Relaxed structures: TaNbMo2Se8

A uniaxial stress strained a sheet of TaNbMo2Se8 in its plane, at right angles to a shortest lattice vector. Positive strain is tensile. The atoms and the rest of the lattice relaxed, so that the only stress is the imposed one.

A sheet of TaNbMo2Se8, -0.75% uniaxial strain in its plane, at right angles to a shortest lattice vector, relaxed in PBE:
12
Lattice="0 6.8209 0 -5.8616 -3.4104 0 0 0 16.3872" pbc="T T F"
Se -0.516 0.002 6.508
Se -3.402 1.705 6.517
Se -0.516 3.408 6.508
Se -3.401 -1.705 6.56
Ta -5.429 -1.705 8.194
Mo -2.439 0.026 8.194
Nb -5.383 1.705 8.194
Mo -2.439 3.384 8.194
Se -3.401 -1.705 9.827
Se -0.516 0.002 9.879
Se -3.402 1.705 9.87
Se -0.516 3.408 9.879

A sheet of TaNbMo2Se8, +0.75% uniaxial strain in its plane, at right angles to a shortest lattice vector, relaxed in PBE:
12
Lattice="0 6.7985 0 -5.9502 -3.3992 0 0 0 16.3872" pbc="T T F"
Se -0.528 0.002 6.516
Se -3.452 1.7 6.535
Se -0.528 3.398 6.516
Se -3.458 -1.7 6.559
Ta -5.496 -1.7 8.194
Mo -2.472 0.013 8.194
Nb -5.466 1.7 8.194
Mo -2.472 3.386 8.194
Se -3.458 -1.7 9.829
Se -0.528 0.002 9.871
Se -3.452 1.7 9.853
Se -0.528 3.398 9.871

A sheet of TaNbMo2Se8, +1.5% uniaxial strain in its plane, at right angles to a shortest lattice vector, relaxed in PBE:
12
Lattice="0 6.7874 0 -5.9945 -3.3937 0 0 0 16.3872" pbc="T T F"
Se -0.533 0.001 6.52
Se -3.478 1.697 6.54
Se -0.533 3.392 6.52
Se -3.485 -1.697 6.562
Ta -5.534 -1.697 8.194
Mo -2.488 0.012 8.194
Nb -5.505 1.697 8.194
Mo -2.488 3.382 8.194
Se -3.485 -1.697 9.825
Se -3.478 1.697 9.847
Se -0.533 0.001 9.868
Se -0.533 3.392 9.868

A sheet of TaNbMo2Se8, +1.5% uniaxial strain in its plane, at right angles to a shortest lattice vector, other dimensions held, relaxed in PBE:
12
Lattice="0 6.8087 0 -5.9945 -3.4043 0 0 0 16.3872" pbc="T T F"
Se -0.533 0.002 6.522
Se -3.478 1.702 6.542
Se -0.533 3.403 6.522
Se -3.485 -1.702 6.564
Ta -5.534 -1.702 8.194
Mo -2.488 0.012 8.194
Nb -5.507 1.702 8.194
Mo -2.488 3.392 8.194
Se -3.485 -1.702 9.823
Se -3.478 1.702 9.845
Se -0.533 0.002 9.866
Se -0.533 3.403 9.866
